Relaxed structures: TaNbP2

The amount of Si in TaNbP2 was varied, by putting it in place of one P atom (site 7 of 8) in cells of 32 and 16 atoms. In each cell the atoms and the lattice relaxed.

TaNbP2 (Cm), relaxed in PBE (VASP):
{"group": "Cm", "cell": {"a": 11.894, "b": 3.34, "c": 13.364, "beta": 106.31}, "sites": [["Nb", "2a", 0.2495, 0, 0.4376], ["Nb", "2a", 0.2497, 0, 0.687], ["Nb", "2a", 0.4996, 0, 0.3744], ["Nb", "2a", 0.4998, 0, 0.6253], ["P", "2a", 0.0819, 0, 0.5205], ["P", "2a", 0.0827, 0, 0.2706], ["P", "2a", 0.0828, 0, 0.7708], ["P", "2a", 0.0835, 0, 0.0208], ["P", "2a", 0.3323, 0.5, 0.583], ["P", "2a", 0.3324, 0.5, 0.3336], ["P", "2a", 0.333, 0.5, 0.8328], ["P", "2a", 0.3331, 0.5, 0.0834], ["Ta", "2a", 0.0002, 0.5, 0.1247], ["Ta", "2a", 0.0003, 0.5, 0.8756], ["Ta", "2a", 0.25, 0, 0.1879], ["Ta", "2a", 0.2502, 0, 0.9373]]}

Si substituting for P (site 7 of 8) in TaNbP2 (Cm), 6.25% Si, relaxed in PBE (VASP):
32
Lattice="-5.9423 1.672 0.0155 -0.0013 6.6835 -0.0001 -2.1784 -1.6702 -12.8758" pbc="T T T"
P -7.209 0.002 -12.582
P -7.209 3.344 -12.594
P -4.477 1.668 -11.789
P -4.477 5.018 -11.79
Ta -2.644 0.004 -11.262
Ta -2.646 3.34 -11.263
Ta -5.854 0.001 -10.44
Ta -5.858 3.343 -10.444
P -2.212 1.672 -9.39
P -2.212 5.014 -9.391
P -5.421 1.672 -8.571
P -5.422 5.014 -8.572
Nb -3.585 -0.002 -8.053
Nb -3.586 3.346 -8.054
Nb -6.797 3.345 -7.233
Nb -6.802 6.682 -7.232
P -3.152 1.673 -6.181
P -3.161 5.013 -6.166
P -6.372 1.677 -5.363
P -6.348 5.01 -5.353
Nb -4.533 3.322 -4.842
Nb -4.533 6.705 -4.841
Nb -1.804 1.673 -4.026
Nb -1.774 5.01 -4.04
Si -4.1 5.014 -2.951
P -4.11 1.674 -2.943
P -1.357 3.348 -2.151
P -1.383 6.677 -2.155
Ta -5.489 3.325 -1.567
Ta -5.492 6.703 -1.568
Ta -2.742 1.674 -0.798
Ta -2.728 5.01 -0.775

Si substituting for P (site 7 of 8) in TaNbP2 (Cm), 12.5% Si, relaxed in PBE (VASP):
16
Lattice="0 -3.3294 0 -5.9487 1.6647 0.026 -2.1587 1.6647 -12.9586" pbc="T T T"
P -7.199 0 -12.646
P -4.462 1.665 -11.852
Ta -2.628 0 -11.322
Ta -5.844 0 -10.498
P -2.192 -1.665 -9.448
P -5.405 1.665 -8.621
Nb -3.565 0 -8.108
Nb -6.786 0 -7.28
P -3.133 -1.665 -6.221
P -6.349 1.665 -5.388
Nb -4.518 0 -4.914
Nb -1.777 -1.665 -4.068
Si -4.112 -1.665 -2.963
P -1.386 0 -2.164
Ta -5.523 0 -1.529
Ta -2.744 -1.665 -0.767
